Relaxed structures: Ba6Sr8Ca

Films of Ba6Sr8Ca were cut with (0001) or (10-11) faces. Each has the bulk's composition, and bare surfaces. Indices refer to the conventional cell of the ordered crystal (R-3). The in-plane lattice was held at the bulk's, and all atoms relaxed.

Ba6Sr8Ca (R-3), relaxed in PBEsol (VASP):
{"group": "R-3", "cell": {"a": 10.507, "c": 25.63}, "sites": [["Ba", "18f", 0.0217, 0.2484, 0.708], ["Ca", "3a", 0, 0, 0], ["Sr", "6c", 0, 0, 0.4231], ["Sr", "18f", 0.0545, 0.8006, 0.1327]]}

The (0001) surface of Ba6Sr8Ca (R-3), 8.5 Å film, relaxed in r2SCAN (VASP):
15
Lattice="10.8199 0 0 -5.41 9.3703 0 0 0 19.802" pbc="T T F"
Sr 4.525 0.763 6.495
Sr 7.896 3.537 6.495
Sr 3.809 5.07 6.495
Sr 0 6.247 7.694
Ba 8.117 0.115 8.781
Ba 1.451 2.283 8.781
Ba 6.662 6.972 8.781
Ca 5.41 3.123 9.901
Ba -1.451 3.964 11.021
Ba 2.703 6.132 11.021
Ba -1.252 8.645 11.021
Sr 0 0 12.108
Sr 7.011 1.177 13.307
Sr 2.924 2.71 13.307
Sr 6.295 5.484 13.307

The (0001) surface of Ba6Sr8Ca (R-3), 8.5 Å film, relaxed in PBEsol (VASP):
15
Lattice="10.5071 0 0 -5.2535 9.0994 0 0 0 19.802" pbc="T T F"
Sr 4.383 0.72 6.618
Sr 7.692 3.436 6.618
Sr 3.685 4.944 6.618
Sr 0 6.066 7.797
Ba 7.9 0.118 8.832
Ba 1.406 2.198 8.832
Ba 6.454 6.783 8.832
Ca 5.254 3.033 9.901
Ba -1.406 3.868 10.97
Ba 2.607 5.948 10.97
Ba -1.201 8.383 10.97
Sr 0 0 12.005
Sr 6.822 1.122 13.184
Sr 2.815 2.631 13.184
Sr 6.124 5.347 13.184

The (10-11) surface of Ba6Sr8Ca (R-3), 8.6 Å film, relaxed in r2SCAN (VASP):
15
Lattice="10.8213 -0.0183 0 -5.3962 9.3799 0 0 0 20.8878" pbc="T T F"
Ba -0.348 4.678 6.573
Sr 6.574 2.317 6.736
Ba 3.063 7.808 7.578
Sr -1.953 8.905 7.662
Sr 3.121 3.601 9.204
Sr 6.956 5.476 9.226
Ba -0.758 2.027 10.022
Ca -0.011 6.259 10.444
Ba 6.133 1.111 10.866
Sr 3.844 7.024 11.662
Sr -3.142 8.917 11.683
Sr 1.932 3.613 13.226
Ba 7.737 4.692 13.309
Sr 9.623 0.803 14.151
Ba 0.327 7.839 14.315

The (10-11) surface of Ba6Sr8Ca (R-3), 8.6 Å film, relaxed in PBEsol (VASP):
15
Lattice="10.4778 0 0 -5.2095 9.0909 0 0 0 20.8878" pbc="T T F"
Ba -0.34 4.528 6.657
Sr 6.378 2.251 6.818
Ba 2.962 7.56 7.655
Sr -1.882 8.628 7.716
Sr 3.019 3.484 9.254
Sr 6.738 5.298 9.272
Ba -0.752 2.001 10.042
Ca 0 6.072 10.444
Ba 5.962 1.052 10.846
Sr 3.74 6.846 11.616
Sr -3.019 8.66 11.634
Sr 1.882 3.516 13.172
Ba 7.515 4.584 13.233
Sr 9.309 0.802 14.07
Ba 0.34 7.616 14.231
